Relaxed structures from a DFT study of B on S's site in CdS (F-43m)

They can include metastable forms and reference structures, such as a clean host or a free molecule. Learned potentials proposed many of the starting structures, and made any amorphous part.

A periodic cell (BCd27S26, charge +3), relaxed in r2SCAN:
54
Lattice="-8.8163 0 8.8163 0 8.8163 8.8163 -8.8163 8.8163 0" pbc="T T T"
Cd -5.9 5.902 0.051
Cd -8.784 5.9 2.945
Cd -11.671 8.824 3.091
Cd -3.253 6.213 3.155
S -7.36 7.505 4.318
S -10.164 10.369 4.383
S -4.391 4.379 4.451
Cd -5.681 6.215 5.591
Cd -3.17 8.659 5.667
Cd -8.833 8.873 5.935
Cd -11.709 11.71 5.945
Cd -5.884 11.788 5.941
Cd -8.808 14.559 5.863
Cd -11.692 5.886 5.966
Cd -14.564 8.823 5.983
S -10.227 7.333 7.431
S -4.39 7.334 7.424
S -7.321 10.281 7.394
S -10.272 13.188 7.388
S -13.273 10.37 7.491
S -7.63 3.909 7.786
B -9.133 3.182 8.526
Cd -11.724 8.872 8.824
Cd -8.892 17.308 8.767
Cd -8.714 6.084 8.944
Cd -5.915 8.829 8.876
Cd -8.796 11.747 8.861
Cd -11.793 14.561 8.856
Cd -3.274 11.719 8.956
Cd -14.77 11.258 9.415
S -9.872 3.909 10.029
S -13.343 7.506 10.296
S -10.264 10.279 10.334
S -13.282 13.136 10.312
S -7.333 13.229 10.322
S -10.357 16.117 10.332
S -7.214 7.311 10.44
S -4.432 10.162 10.441
Cd -14.953 9.192 11.52
Cd -8.78 8.827 11.737
Cd -17.058 11.258 11.7
Cd -11.71 11.79 11.772
Cd -5.898 11.761 11.764
Cd -14.575 14.636 11.902
S -7.221 10.159 13.227
S -13.256 10.332 13.212
S -16.165 13.136 13.191
S -10.234 7.332 13.259
S -10.252 13.262 13.261
S -13.146 16.149 13.325
Cd -8.705 11.717 14.387
S -16.146 16.118 16.11
S -13.215 13.261 16.22
S -9.979 10.589 16.497

A periodic cell (BCd27S26, charge +2, net moment 1 μB), relaxed in HSE06:
54
Lattice="-8.8163 0 8.8163 0 8.8163 8.8163 -8.8163 8.8163 0" pbc="T T T"
Cd -8.908 5.962 2.948
Cd -2.909 5.811 2.991
S -10.223 10.304 4.245
S -7.299 7.385 4.296
S -4.498 4.424 4.397
Cd -2.679 3.166 5.531
Cd -0.27 5.574 5.529
Cd -8.763 8.842 5.757
Cd -5.955 5.921 5.923
Cd -3.01 8.852 5.928
Cd -5.964 0.08 5.972
Cd -8.926 3.028 5.95
S -10.233 7.366 7.231
S -7.381 10.293 7.301
S -7.351 4.38 7.404
S -4.469 7.366 7.357
S -10.334 13.227 7.372
S -15.849 7.78 8.132
S -13.627 9.973 8.1
Cd -8.835 5.902 8.783
Cd -5.939 8.845 8.813
Cd -11.361 8.851 8.838
Cd -8.809 11.729 8.795
Cd -3.003 11.759 8.775
Cd -5.929 14.32 8.843
Cd -3.036 5.939 8.853
B -14.401 8.546 9.045
Cd -8.847 0.528 9.288
Cd -6.424 2.911 9.305
S -13.232 7.357 9.972
S -10.35 4.434 10.244
S -7.401 7.372 10.288
S -4.473 10.31 10.282
S -13.35 13.217 10.28
S -10.322 16.255 10.274
S -10.242 10.378 10.398
S -7.461 13.169 10.38
Cd -8.664 2.747 11.342
Cd -14.844 8.971 11.56
Cd -3.05 8.817 11.75
Cd -5.906 5.951 11.757
Cd -8.767 8.859 11.794
Cd -5.96 11.684 11.783
Cd -11.847 11.833 11.775
S -13.271 10.218 13.126
S -16.225 13.119 13.06
S -10.343 7.395 13.214
S -10.343 13.271 13.229
S -13.344 16.249 13.315
S -7.41 10.319 13.355
Cd -14.74 11.685 14.576
Cd -11.819 14.743 14.671
S -13.283 13.167 16.049
S -10.306 10.274 16.206

A periodic cell (BCd27S26, charge +3), relaxed in r2SCAN:
54
Lattice="-8.8163 0 8.8163 0 8.8163 8.8163 -8.8163 8.8163 0" pbc="T T T"
Cd -5.9 5.894 0.049
Cd -8.787 5.893 2.944
Cd -11.679 8.815 3.081
Cd -3.25 6.207 3.154
S -7.365 7.496 4.32
S -4.396 4.377 4.446
S -10.169 10.348 4.386
Cd -5.683 6.209 5.594
Cd -3.174 8.656 5.664
Cd -8.822 8.87 5.94
Cd -11.706 11.715 5.947
Cd -5.884 11.78 5.94
Cd -8.804 14.564 5.865
Cd -11.687 5.879 5.97
Cd -14.575 8.816 5.977
S -10.232 7.343 7.427
S -4.393 7.334 7.422
S -7.319 10.283 7.4
S -10.266 13.194 7.395
S -13.271 10.351 7.487
S -7.635 3.919 7.784
B -9.137 3.193 8.522
Cd -11.72 8.871 8.835
Cd -8.857 17.339 8.8
Cd -8.719 6.097 8.939
Cd -5.914 8.83 8.873
Cd -8.794 11.746 8.863
Cd -3.277 11.723 8.948
Cd -11.79 14.567 8.86
Cd -14.771 11.257 9.41
S -9.874 3.919 10.025
S -13.341 7.495 10.291
S -10.257 10.281 10.336
S -13.283 13.137 10.319
S -7.336 13.227 10.319
S -10.344 16.119 10.329
S -7.22 7.319 10.434
S -4.433 10.171 10.431
Cd -14.943 9.175 11.529
Cd -8.783 8.829 11.738
Cd -17.064 11.256 11.701
Cd -11.712 11.783 11.769
Cd -5.904 11.76 11.759
Cd -14.579 14.643 11.898
S -7.231 10.168 13.226
S -13.256 10.333 13.211
S -16.156 13.136 13.191
S -10.235 7.333 13.258
S -10.259 13.257 13.254
S -13.141 16.142 13.332
Cd -8.711 11.721 14.385
S -16.148 16.12 16.124
S -13.22 13.257 16.213
S -9.976 10.596 16.5

A periodic cell (BCd27S26, charge +2, net moment 1 μB), relaxed in DD-RSH-CAM:
54
Lattice="-8.8163 0 8.8163 0 8.8163 8.8163 -8.8163 8.8163 0" pbc="T T T"
Cd -8.908 5.96 2.948
Cd -2.92 5.821 2.986
S -7.297 7.385 4.293
S -10.229 10.301 4.253
S -4.499 4.425 4.397
Cd -2.693 3.157 5.546
Cd -0.262 5.586 5.543
Cd -8.761 8.84 5.757
Cd -5.955 5.919 5.922
Cd -3.009 8.853 5.927
Cd -5.963 0.078 5.965
Cd -8.926 3.028 5.95
S -10.23 7.363 7.231
S -7.381 10.293 7.3
S -7.348 4.377 7.404
S -4.47 7.366 7.355
S -10.335 13.227 7.376
S -15.845 7.777 8.123
S -13.623 9.97 8.091
Cd -8.833 5.899 8.784
Cd -11.363 8.848 8.838
Cd -5.939 8.845 8.813
Cd -8.809 11.729 8.798
Cd -3.001 11.756 8.775
Cd -5.926 14.322 8.843
Cd -3.036 5.938 8.853
B -14.402 8.548 9.034
Cd -8.847 0.516 9.282
Cd -6.412 2.912 9.299
S -13.238 7.364 9.971
S -10.353 4.438 10.244
S -7.401 7.372 10.287
S -4.474 10.311 10.281
S -13.348 13.217 10.279
S -10.321 16.253 10.273
S -10.242 10.377 10.398
S -7.459 13.17 10.379
Cd -8.678 2.762 11.362
Cd -14.848 8.975 11.563
Cd -3.048 8.816 11.747
Cd -5.906 5.949 11.755
Cd -8.768 8.858 11.796
Cd -5.96 11.685 11.784
Cd -11.845 11.832 11.775
S -13.27 10.216 13.123
S -16.222 13.125 13.068
S -10.344 7.396 13.214
S -10.344 13.272 13.23
S -13.342 16.248 13.311
S -7.412 10.321 13.355
Cd -14.737 11.684 14.576
Cd -11.82 14.743 14.674
S -13.28 13.164 16.048
S -10.303 10.271 16.206
